Relaxed structures: Mg4SnSiO8

One point defect at a time was put into Mg4SnSiO8: Mg vacancy (5-fold site); Si-on-Mg antisite (6-fold site). The perfect cell has 28 atoms. Its lattice was held, and the atoms relaxed.

A neutral Mg vacancy (5-fold site) in Mg4SnSiO8 (P2/m), 28-atom cell, spin-polarized, relaxed in PBE (VASP):
27
Lattice="-5.1217 2.9734 -0.1507 5.1217 2.9734 0.1507 0.6794 2.9734 -9.4578" pbc="T T T"
Sn 0.677 2.975 -9.402
Sn 0.691 5.956 -9.435
O 1.943 4.457 -8.851
O 1.885 7.439 -8.601
O -0.525 6.051 -7.79
O 4.643 5.844 -7.595
Mg -1.618 4.44 -7.39
Mg 3.11 4.485 -7.279
Mg 0.631 7.373 -6.588
O -2.998 5.835 -6.227
O 2.177 6.004 -6.211
O -1.357 4.62 -5.281
O 4.021 4.482 -5.246
Si 3.042 3.208 -4.663
Si 2.753 5.941 -4.615
O -3.551 4.071 -4.097
O 1.868 4.432 -4.067
O -1.389 3.015 -3.316
O -1.443 5.963 -3.23
Mg 0.032 4.475 -2.971
Mg -0.044 1.522 -2.855
Mg -2.61 4.465 -2.115
Mg 2.491 4.423 -1.967
O 1.11 2.969 -1.832
O 1.145 5.922 -1.823
O -1.011 4.478 -0.975
O -1.082 1.488 -0.921

A neutral Si-on-Mg antisite (6-fold site) in Mg4SnSiO8 (P2/m), 28-atom cell, relaxed in PBE (VASP):
28
Lattice="-5.1217 2.9734 -0.1507 5.1217 2.9734 0.1507 0.6794 2.9734 -9.4578" pbc="T T T"
Sn -4.428 5.926 -9.519
Sn 0.694 5.967 -9.369
O 1.96 7.434 -8.724
O 1.877 4.46 -8.54
O -0.364 2.973 -7.576
O -0.364 5.947 -7.576
Mg -1.814 4.46 -7.41
Mg 3.399 4.46 -7.302
Mg 0.738 4.46 -6.616
O 2.124 2.971 -6.216
O 2.124 5.949 -6.216
Mg 0.687 7.434 -6.158
O -1.062 4.46 -5.404
O 3.962 4.46 -5.205
Si -2.206 5.949 -4.826
Si 2.915 5.945 -4.675
O -3.329 4.46 -4.313
O 1.838 4.46 -4.078
Mg -0.044 4.46 -3.508
O -1.393 3.054 -3.327
O -1.393 5.866 -3.327
Mg -0.268 1.487 -2.747
Mg -2.541 4.46 -2.217
O 1.016 3.045 -1.905
Si 2.099 4.46 -1.918
O 1.016 5.875 -1.905
O -0.941 1.487 -0.783
O -1.233 4.46 -0.656
